Relaxed structures: BiSb3STe5

One point defect at a time was put into BiSb3STe5: Te vacancy (site 1 of 5); Te vacancy (site 2 of 5); Te vacancy (site 3 of 5). The perfect cell has 30 atoms. Its lattice was held, and the atoms relaxed.

BiSb3STe5 (Cm), relaxed in PBE+D3(BJ) (VASP):
{"group": "Cm", "cell": {"a": 7.34, "b": 4.238, "c": 19.7, "beta": 97.13}, "sites": [["Bi", "2a", 0.1979, 0, 0.5953], ["S", "2a", 0.3928, 0, 0.1774], ["Sb", "2a", 0.2064, 0.5, 0.1143], ["Sb", "2a", 0.2945, 0.5, 0.3864], ["Sb", "2a", 0.3047, 0, 0.9116], ["Te", "2a", 0.0057, 0, 0.0147], ["Te", "2a", 0.0983, 0, 0.2992], ["Te", "2a", 0.1075, 0.5, 0.8226], ["Te", "2a", 0.3964, 0.5, 0.689], ["Te", "2a", 0.4958, 0, 0.4896]]}

A neutral Te vacancy (site 1 of 5) in BiSb3STe5 (Cm), 30-atom cell, relaxed in PBE+D3(BJ) (VASP):
29
Lattice="0 7.34 0 6.3567 3.67 0 -2.1189 -1.2233 -19.5476" pbc="T T T"
Sb -0.123 -0.071 -17.817
Sb 2.15 3.311 -17.616
Sb 3.943 7.547 -17.616
Te -0.041 4.826 -16.115
Te 4.159 4.892 -16.115
Te 0.077 2.432 -13.544
Te 4.26 2.459 -13.517
Te 2.145 6.191 -13.544
Bi 0.033 0.019 -11.684
Bi 2.154 3.702 -11.719
Bi 4.283 7.354 -11.719
Te 2.172 1.254 -9.64
Te 0.058 4.904 -9.606
Te 4.276 4.939 -9.606
Sb 0.044 2.475 -7.599
Sb 4.287 2.475 -7.626
Sb 2.165 6.14 -7.599
Te 0.031 0.018 -5.859
Te 2.19 3.693 -5.911
Te 4.293 7.39 -5.911
S 2.085 1.204 -3.473
S 0.119 4.795 -3.435
S 4.212 5.045 -3.435
Sb -0.062 2.521 -2.206
Sb 2.152 6.026 -2.206
Sb 4 2.309 -2.123
Te 2.134 3.669 -0.217
Te 4.244 7.354 -0.217
Te 0.006 0.003 -0.145

A neutral Te vacancy (site 2 of 5) in BiSb3STe5 (Cm), 30-atom cell, relaxed in PBE+D3(BJ) (VASP):
29
Lattice="0 7.34 0 6.3567 3.67 0 -2.1189 -1.2233 -19.5476" pbc="T T T"
Sb 0.064 0.037 -17.829
Sb 2.061 3.699 -17.844
Sb 4.234 7.275 -17.844
Te 2.135 1.233 -16.066
Te -0.009 4.886 -16.099
Te 4.227 4.89 -16.099
Te -0.003 2.41 -13.421
Te 4.262 2.46 -13.428
Te 2.085 6.133 -13.421
Bi 2.114 3.669 -11.635
Bi 4.235 7.336 -11.635
Bi 0.013 0.007 -11.479
Te 2.185 1.261 -9.484
Te -0.007 4.804 -9.471
Te 4.157 4.932 -9.471
Sb 0.002 2.317 -7.485
Sb 4.381 2.53 -7.474
Sb 2.007 6.183 -7.485
Te 2.117 3.671 -5.901
Te 4.238 7.338 -5.901
S 1.973 1.139 -3.576
S 4.383 4.804 -3.562
S -0.004 5.064 -3.562
Sb -0.001 2.338 -2.315
Sb 4.336 2.503 -2.3
Sb 2.024 6.17 -2.315
Te 0.005 0.003 -0.377
Te 2.113 3.673 -0.277
Te 4.238 7.333 -0.277

A neutral Te vacancy (site 3 of 5) in BiSb3STe5 (Cm), 30-atom cell, relaxed in PBE+D3(BJ) (VASP):
29
Lattice="0 7.34 0 6.3567 3.67 0 -2.1189 -1.2233 -19.5476" pbc="T T T"
Sb 4.21 7.324 -17.758
Sb 2.128 3.706 -17.745
Sb 0.036 7.329 -17.745
Te 0.037 4.915 -16.01
Te 4.203 4.917 -16.01
Te 2.122 8.521 -16.01
Te -0.001 2.443 -13.396
Te 4.234 2.448 -13.396
Bi 2.112 3.91 -11.701
Bi 0.204 7.214 -11.701
Bi 4.021 7.215 -11.697
Te 2.11 1.297 -9.635
Te 4.297 4.849 -9.635
Te -0.062 4.858 -9.627
Sb 2.106 6.109 -7.731
Sb -0.006 2.442 -7.544
Sb 4.231 2.444 -7.544
Te 2.111 3.696 -5.901
Te 0.019 7.32 -5.901
Te 4.208 7.323 -5.879
S 2.071 1.243 -3.471
S 4.231 4.843 -3.471
S 0.064 4.93 -3.509
Sb 0.061 2.423 -2.214
Sb 4.248 2.511 -2.214
Sb 2.083 6.096 -2.208
Te -0.006 0.012 -0.282
Te 2.126 3.659 -0.282
Te 4.249 7.346 -0.205
